Relaxed structures: CClN

In CClN, every N atom was replaced by P, As or Sb. Each began in the structure of CClN, and the atoms and the lattice relaxed within its symmetry.

CClP (I4mm), unstable to distortion according to a learned potential, relaxed in HSE06+D3 (VASP):
{"group": "I4mm", "cell": {"a": 5.494, "c": 7.008}, "sites": [["C", "2a", 0, 0, 0.013], ["Cl", "2a", 0, 0, 0.7823], ["P", "2a", 0, 0, 0.2323]]}

CClP (I4mm), unstable to distortion according to a learned potential, relaxed in rVV10 (our DFT code):
{"group": "I4mm", "cell": {"a": 5.197, "c": 6.714}, "sites": [["C", "2a", 0, 0, 0.0131], ["Cl", "2a", 0, 0, 0.7692], ["P", "2a", 0, 0, 0.2455]]}

CClP (I4mm), unstable to distortion according to a learned potential, relaxed in r2SCAN+D3(BJ) (our DFT code):
{"group": "I4mm", "cell": {"a": 5.331, "c": 6.783}, "sites": [["C", "2a", 0, 0, 0.0129], ["Cl", "2a", 0, 0, 0.7738], ["P", "2a", 0, 0, 0.241]]}

CClAs (I4mm), unstable to distortion according to a learned potential, relaxed in rVV10 (our DFT code):
{"group": "I4mm", "cell": {"a": 5.254, "c": 6.864}, "sites": [["As", "2a", 0, 0, 0.2521], ["C", "2a", 0, 0, 0.0073], ["Cl", "2a", 0, 0, 0.7682]]}

CClAs (I4mm), unstable to distortion according to a learned potential, relaxed in r2SCAN+D3(BJ) (our DFT code):
{"group": "I4mm", "cell": {"a": 5.396, "c": 6.93}, "sites": [["As", "2a", 0, 0, 0.2469], ["C", "2a", 0, 0, 0.0077], ["Cl", "2a", 0, 0, 0.7732]]}

CClSb (I4mm), unstable to distortion according to a learned potential, relaxed in rVV10 (our DFT code):
{"group": "I4mm", "cell": {"a": 5.367, "c": 7.151}, "sites": [["C", "2a", 0, 0, 0.9981], ["Cl", "2a", 0, 0, 0.7674], ["Sb", "2a", 0, 0, 0.2622]]}

CClSb (I4mm), unstable to distortion according to a learned potential, relaxed in r2SCAN+D3(BJ) (our DFT code):
{"group": "I4mm", "cell": {"a": 5.522, "c": 7.239}, "sites": [["C", "2a", 0, 0, 0.9986], ["Cl", "2a", 0, 0, 0.7731], ["Sb", "2a", 0, 0, 0.2561]]}
